Relaxed structures from a DFT study of BN (F-43m)

They can include metastable forms, forms that only their symmetry keeps from distorting, and reference structures, such as a clean host or a free molecule. Many lattices were held, and may come from another functional.

The perfect crystal (BN), relaxed in r2SCAN with the lattice free:
{"group": "F-43m", "cell": {"a": 3.613}, "sites": [["B", "4a", 0, 0, 0], ["N", "4d", 0.25, 0.25, 0.75]]}

The perfect crystal (BN), relaxed in PBEsol with the lattice free:
{"group": "F-43m", "cell": {"a": 3.607}, "sites": [["B", "4a", 0, 0, 0], ["N", "4d", 0.25, 0.25, 0.75]]}
